Crystal record: PbGeO4 (Pmn21)

PbGeO4 was built from SnSiO4 (Pmn21; itself made from SiO2 by substitution) by replacing Si by Ge, then replacing Sn by Pb.

How was it computed?
Structure relaxed by PBEsol in the program VASP. Also run on that structure: the hybrid HSE06@PBE (GPAW) and SCAN (GPAW). Relaxed separately: the machine-learned potential SevenNet-0+D3(BJ).

Computing times, on virtual CPUs of a shared server
Method | k-points | One run
PBEsol (VASP) | 8×3×6 | not given
SCAN (GPAW) | 8×3×6 | 7 min on 8 CPUs
HSE06@PBE (GPAW) | 5×2×3 | 3.5 min on 4 CPUs
SevenNet-0+D3(BJ) | n/a | under 1 s on 1 CPU
One run is the wall time to compute the 12-atom cell from scratch, at fixed geometry with those k-points, plus any analysis of its bands, orbitals and charges, which differs between methods.

The HSE06@PBE k-mesh misses a band edge, which was reached by a step of 0.19 eV along the PBEsol bands. Spin-orbit coupling is left out of the properties listed below, though the crystal holds Pb. A review of the runs doubts the band gap from HSE06@PBE (GPAW), as the step to a band edge, which was taken from another method's bands, may not hold here.

Where are the atoms?
data_PbGeO4
_symmetry_space_group_name_H-M 'Pmn21'
_symmetry_Int_Tables_number 31
_cell_length_a 3.142
_cell_length_b 9.659
_cell_length_c 4.63
_cell_angle_alpha 90
_cell_angle_beta 90
_cell_angle_gamma 90
loop_
_atom_site_label
_atom_site_fract_x
_atom_site_fract_y
_atom_site_fract_z
O1 0 0.2558 0.2634
O2 0 0.8098 0.3198
O3 0 0.4577 0.7159
O4 0 0.9743 0.7053
Ge1 0 0.1075 0.9996
Pb1 0 0.6444 0.9959

Ge has 6 O at 1.87 to 2.00 Å; Pb has 6 O at 2.12 to 2.22 Å.

What does the calculation predict?
Band gap (eV): PBEsol gives 0.19, HSE06@PBE gives 0.00, SCAN gives 0.31
Formation energy (eV/atom): PBEsol gives −1.263, SevenNet-0+D3(BJ) gives −1.257
Volume per atom (Å³): PBEsol gives 11.71, SevenNet-0+D3(BJ) gives 11.93
Bulk modulus (GPa): SevenNet-0+D3(BJ) gives 152

What is known of its stability?
At 0 K, SevenNet-0+D3(BJ) finds no imaginary vibration in a supercell of 48 atoms.